Relaxed structures: La2AsTe

Films of La2AsTe with (110) faces were cut to different thicknesses. Each has the bulk's composition, and bare surfaces. Indices refer to the conventional cell of the ordered crystal (P4/mmm). On the cubic axes of the simpler crystal in which As and Te aren't told apart, (110) is of the type {100}. The in-plane lattice was held at the bulk's, and all atoms relaxed.

La2AsTe (P4/mmm), relaxed in PBEsol:
{"group": "P4/mmm", "cell": {"a": 4.424, "c": 6.246}, "sites": [["As", "1b", 0, 0, 0.5], ["La", "1a", 0, 0, 0], ["La", "1d", 0.5, 0.5, 0.5], ["Te", "1c", 0.5, 0.5, 0]]}

La2AsTe (P4/mmm), relaxed in r2SCAN+SOC:
{"group": "P4/mmm", "cell": {"a": 4.49, "c": 6.339}, "sites": [["As", "1b", 0, 0, 0.5], ["La", "1a", 0, 0, 0], ["La", "1d", 0.5, 0.5, 0.5], ["Te", "1c", 0.5, 0.5, 0]]}

The (110) surface of La2AsTe (P4/mmm), 6.3 Å film, relaxed in r2SCAN:
8
Lattice="6.3404 0 0 0 6.3511 0 0 0 16.1285" pbc="T T F"
Te 0 0 6.154
As 3.17 3.176 6.539
La 3.17 0 6.667
La 0 3.176 6.681
La 0 0 9.448
La 3.17 3.176 9.462
As 3.17 0 9.589
Te 0 3.176 9.975

The (110) surface of La2AsTe (P4/mmm), 6.3 Å film, relaxed in PBEsol:
8
Lattice="6.2458 0 0 0 6.257 0 0 0 16.1285" pbc="T T F"
Te 0 0 6.175
As 3.123 3.128 6.554
La 3.123 0 6.672
La 0 3.128 6.704
La 0 0 9.424
La 3.123 3.128 9.456
As 3.123 0 9.574
Te 0 3.128 9.954

The (110) surface of La2AsTe (P4/mmm), 6.3 Å film, relaxed in r2SCAN+SOC:
8
Lattice="6.3389 0 0 0 6.3498 0 0 0 16.1285" pbc="T T F"
Te 0 0 6.153
As 3.169 3.175 6.541
La 3.169 0 6.666
La 0 3.175 6.681
La 0 0 9.447
La 3.169 3.175 9.462
As 3.169 0 9.588
Te 0 3.175 9.976

The (110) surface of La2AsTe (P4/mmm), 9.4 Å film, relaxed in r2SCAN:
12
Lattice="6.3404 0 0 0 6.3511 0 0 0 19.2571" pbc="T T F"
Te 0 0 6.176
La 0 3.176 6.533
As 3.17 3.176 6.544
La 3.17 0 6.71
La 0 0 9.629
As 3.17 0 9.629
Te 0 3.176 9.629
La 3.17 3.176 9.629
La 3.17 0 12.547
La 0 3.176 12.724
As 3.17 3.176 12.713
Te 0 0 13.081

The (110) surface of La2AsTe (P4/mmm), 9.4 Å film, relaxed in PBEsol:
12
Lattice="6.2458 0 0 0 6.257 0 0 0 19.2571" pbc="T T F"
Te 0 0 6.235
La 0 3.128 6.575
As 3.123 3.128 6.582
La 3.123 0 6.739
La 0 0 9.629
As 3.123 0 9.629
Te 0 3.128 9.629
La 3.123 3.128 9.629
La 3.123 0 12.518
La 0 3.128 12.682
As 3.123 3.128 12.675
Te 0 0 13.022

The (110) surface of La2AsTe (P4/mmm), 9.4 Å film, relaxed in r2SCAN+SOC:
12
Lattice="6.3389 0 0 0 6.3498 0 0 0 19.2571" pbc="T T F"
Te 0 0 6.174
La 0 3.175 6.533
As 3.169 3.175 6.543
La 3.169 0 6.711
La 0 0 9.629
As 3.169 0 9.629
Te 0 3.175 9.629
La 3.169 3.175 9.629
La 3.169 0 12.546
La 0 3.175 12.724
As 3.169 3.175 12.714
Te 0 0 13.083

The (110) surface of La2AsTe (P4/mmm), 12.5 Å film, relaxed in r2SCAN:
16
Lattice="6.3404 0 0 0 6.3511 0 0 0 22.3856" pbc="T T F"
Te 0 0 6.144
La 0 3.176 6.524
As 3.17 3.176 6.547
La 3.17 0 6.713
La 0 0 9.571
As 3.17 0 9.637
Te 0 3.176 9.623
La 3.17 3.176 9.646
La 3.17 0 12.739
As 3.17 3.176 12.748
Te 0 0 12.762
La 0 3.176 12.814
La 3.17 3.176 15.673
As 3.17 0 15.839
La 0 0 15.862
Te 0 3.176 16.242

The (110) surface of La2AsTe (P4/mmm), 12.5 Å film, relaxed in PBEsol:
16
Lattice="6.2458 0 0 0 6.257 0 0 0 22.3856" pbc="T T F"
Te 0 0 6.22
La 0 3.128 6.592
As 3.123 3.128 6.606
La 3.123 0 6.764
La 0 0 9.591
As 3.123 0 9.662
Te 0 3.128 9.651
La 3.123 3.128 9.67
Te 0 0 12.735
La 3.123 0 12.716
As 3.123 3.128 12.723
La 0 3.128 12.794
La 3.123 3.128 15.622
La 0 0 15.794
As 3.123 0 15.78
Te 0 3.128 16.166

The (110) surface of La2AsTe (P4/mmm), 12.5 Å film, relaxed in r2SCAN+SOC:
16
Lattice="6.3389 0 0 0 6.3498 0 0 0 22.3856" pbc="T T F"
Te 0 0 6.14
La 0 3.175 6.526
As 3.169 3.175 6.546
La 3.169 0 6.713
La 0 0 9.569
As 3.169 0 9.638
Te 0 3.175 9.625
La 3.169 3.175 9.646
La 3.169 0 12.74
As 3.169 3.175 12.748
Te 0 0 12.76
La 0 3.175 12.816
La 3.169 3.175 15.673
As 3.169 0 15.839
La 0 0 15.86
Te 0 3.175 16.246

The (110) surface of La2AsTe (P4/mmm), 15.6 Å film, relaxed in r2SCAN:
20
Lattice="6.3404 0 0 0 6.3511 0 0 0 25.5142" pbc="T T F"
Te 0 0 6.108
La 0 3.176 6.472
As 3.17 3.176 6.543
La 3.17 0 6.705
La 0 0 9.537
As 3.17 0 9.633
Te 0 3.176 9.578
La 3.17 3.176 9.643
Te 0 0 12.757
La 3.17 0 12.757
La 0 3.176 12.757
As 3.17 3.176 12.757
As 3.17 0 15.881
Te 0 3.176 15.936
La 3.17 3.176 15.871
La 0 0 15.977
La 3.17 0 18.809
La 0 3.176 19.042
As 3.17 3.176 18.971
Te 0 0 19.407

The (110) surface of La2AsTe (P4/mmm), 15.6 Å film, relaxed in PBEsol:
20
Lattice="6.2458 0 0 0 6.257 0 0 0 25.5142" pbc="T T F"
Te 0 0 6.209
La 0 3.128 6.559
As 3.123 3.128 6.628
La 3.123 0 6.782
La 0 0 9.588
Te 0 3.128 9.624
As 3.123 0 9.682
La 3.123 3.128 9.691
Te 0 0 12.757
La 3.123 0 12.757
La 0 3.128 12.757
As 3.123 3.128 12.757
As 3.123 0 15.832
La 3.123 3.128 15.823
La 0 0 15.926
Te 0 3.128 15.891
La 3.123 0 18.732
As 3.123 3.128 18.886
La 0 3.128 18.955
Te 0 0 19.305

The (110) surface of La2AsTe (P4/mmm), 15.6 Å film, relaxed in r2SCAN+SOC:
20
Lattice="6.3389 0 0 0 6.3498 0 0 0 25.5142" pbc="T T F"
Te 0 0 6.105
La 0 3.175 6.473
As 3.169 3.175 6.543
La 3.169 0 6.705
La 0 0 9.536
As 3.169 0 9.634
Te 0 3.175 9.579
La 3.169 3.175 9.642
Te 0 0 12.757
La 3.169 0 12.757
La 0 3.175 12.757
As 3.169 3.175 12.757
As 3.169 0 15.88
Te 0 3.175 15.935
La 3.169 3.175 15.872
La 0 0 15.978
La 3.169 0 18.809
La 0 3.175 19.041
As 3.169 3.175 18.971
Te 0 0 19.409
